Relaxed structures: Ti3Si

One point defect at a time was put into Ti3Si: Si vacancy; Ti vacancy; O interstitial. The perfect cell has 32 atoms. Its lattice was held, and the atoms relaxed.

A neutral Si vacancy in Ti3Si (Pm-3n), 32-atom cell, relaxed in r2SCAN:
{"group": "Im-3", "cell": {"a": 9.97}, "sites": [["Si", "6b", 0, 0, 0.5], ["Si", "8c", 0.25, 0.25, 0.25], ["Ti", "24g", 0, 0.1235, 0.256], ["Ti", "24g", 0, 0.3729, 0.2503]]}

A neutral Si vacancy in Ti3Si (Pm-3n), 32-atom cell, relaxed in PBEsol:
{"group": "Im-3", "cell": {"a": 9.878}, "sites": [["Si", "6b", 0, 0, 0.5], ["Si", "8c", 0.25, 0.25, 0.25], ["Ti", "24g", 0, 0.1238, 0.2547], ["Ti", "24g", 0, 0.3732, 0.2502]]}

A neutral Ti vacancy in Ti3Si (Pm-3n), 32-atom cell, relaxed in r2SCAN:
{"group": "I-4m2", "cell": {"a": 9.97, "c": 9.97}, "sites": [["Si", "8i", 0, 0.2409, 0.3764], ["Si", "8i", 0, 0.2554, 0.8801], ["Ti", "2a", 0, 0, 0], ["Ti", "2b", 0, 0, 0.5], ["Ti", "2d", 0, 0.5, 0.75], ["Ti", "4e", 0, 0, 0.2477], ["Ti", "4f", 0, 0.5, 0.0351], ["Ti", "16j", 0.1221, 0.2537, 0.6229], ["Ti", "16j", 0.1281, 0.2472, 0.1272]]}

A neutral Ti vacancy in Ti3Si (Pm-3n), 32-atom cell, relaxed in PBEsol:
{"group": "I-4m2", "cell": {"a": 9.878, "c": 9.878}, "sites": [["Si", "8i", 0, 0.2413, 0.8766], ["Si", "8i", 0, 0.2549, 0.3794], ["Ti", "2a", 0, 0, 0], ["Ti", "2b", 0, 0, 0.5], ["Ti", "2c", 0, 0.5, 0.25], ["Ti", "4e", 0, 0, 0.2499], ["Ti", "4f", 0, 0.5, 0.5376], ["Ti", "16j", 0.1222, 0.2539, 0.123], ["Ti", "16j", 0.1275, 0.2472, 0.6276]]}

A neutral O interstitial in Ti3Si (Pm-3n), 32-atom cell, relaxed in r2SCAN:
{"group": "I-4m2", "cell": {"a": 9.97, "c": 9.97}, "sites": [["O", "2a", 0, 0, 0], ["Si", "8i", 0, 0.2494, 0.3783], ["Si", "8i", 0, 0.2618, 0.8703], ["Ti", "8g", 0.2485, 0.2485, 0.5], ["Ti", "8h", 0.2497, 0.2503, 0.75], ["Ti", "8i", 0, 0.1208, 0.6281], ["Ti", "8i", 0, 0.1375, 0.1317], ["Ti", "8i", 0, 0.3713, 0.6264], ["Ti", "8i", 0, 0.3821, 0.12]]}

A neutral O interstitial in Ti3Si (Pm-3n), 32-atom cell, relaxed in PBEsol:
{"group": "I-4m2", "cell": {"a": 9.878, "c": 9.878}, "sites": [["O", "2a", 0, 0, 0], ["Si", "8i", 0, 0.2496, 0.3786], ["Si", "8i", 0, 0.2608, 0.8708], ["Ti", "8g", 0.2487, 0.2487, 0.5], ["Ti", "8h", 0.2499, 0.2501, 0.25], ["Ti", "8i", 0, 0.1202, 0.6287], ["Ti", "8i", 0, 0.1385, 0.1314], ["Ti", "8i", 0, 0.371, 0.6265], ["Ti", "8i", 0, 0.3827, 0.1204]]}
